Crystal record: BaFeN3 (Pmc21)

The starting structure is a calculated one from the Alexandria database (agm002291183).

Structure relaxed by r2SCAN in the program VASP. Also run on that structure: the hybrid HSE06 (VASP). Relaxed separately: PBEsol (VASP) and the machine-learned potential PET-OMat-S.

Computing times, on virtual CPUs of a shared Intel Xeon server
Method | k-points | One run
r2SCAN (VASP) | 8×4×5 | not given
r2SCAN (GPAW) | 8×4×5 | 4.5 min on 8 CPUs
PBEsol (VASP) | 8×4×5 | not given
LAK (VASP) | 8×4×5 | not given
mBEEF (VASP) | 8×4×5 | not given
HSE06 (VASP) | 8×4×6 | not given
PET-OMat-S | n/a | under 1 s on 1 CPU
PBEsol+DMFT (w2dynamics) | 10×6×6 | not given
One run is the wall time to compute the 10-atom cell from scratch, at fixed geometry with those k-points, plus any analysis of its bands, orbitals and charges, which differs between methods. HSE06 (VASP) takes its exact exchange from every second k-point along each axis. DMFT's k-points and times are for primitive cells, which can have fewer atoms, and one run covers its bands and all the iterations of its loop.

A machine-learned potential finds that this structure, once disturbed, distorts and gains at least 30 meV per atom. The properties listed below are for a state with no moment on Fe. Bulk BaFeN3 was computed without spin, since parallel spins gain little or nothing in it. At its relaxed geometry under PBEsol, an antiparallel start keeps its moments and ends about 15 meV per magnetic atom lower, which may be the k-mesh's error, so whether it is magnetic is left open. HSE06 tends to make a metal's bands too wide and its moments too large, so a GGA is often nearer to measurement. The density of states is a broadened average over interpolated bands, and can be 20% or more from the value at the Fermi level itself.

The crystal is orthorhombic, Pmc21 (No. 26), with a = 3.961 Å, b = 7.516 Å, c = 5.783 Å. Its sites are N 2b (1/2, 0.007, 0.249), 2b (1/2, 0.654, 0.066), 2b (1/2, 0.497, 0.077); Fe 2b (1/2, 0.124, 0.499); Ba 2a (0, 0.222, 0.986).

Formation energy (eV/atom): r2SCAN gives −0.412, PBEsol gives −0.512, PET-OMat-S gives −0.447
Volume per atom (Å³): r2SCAN gives 17.22, PBEsol gives 16.73, PET-OMat-S gives 17.92
Density of states at E_F (states/eV per atom): r2SCAN gives 0.23, HSE06 gives 0.13, PBEsol gives 0.29

It has no band gap in r2SCAN, and the states at the Fermi level are mainly Fe d. It has none in HSE06 either. In GPAW, r2SCAN gives a formation energy of −0.333 eV/atom. Dynamical mean-field theory (PBEsol+DMFT in w2dynamics; U = 7.2 eV and J = 0.82 eV on Fe d; a static U of 6 eV on N p) describes the paramagnet at 600 K. Such results depend on U and J, and some true Mott insulators stay metals. The paramagnet is a Fermi liquid. It has a mass enhancement of 1.6 and no large unscreened d moment.

At 0 K, PET-OMat-S finds it unstable, with imaginary vibration at the zone centre (down to 59i cm⁻¹).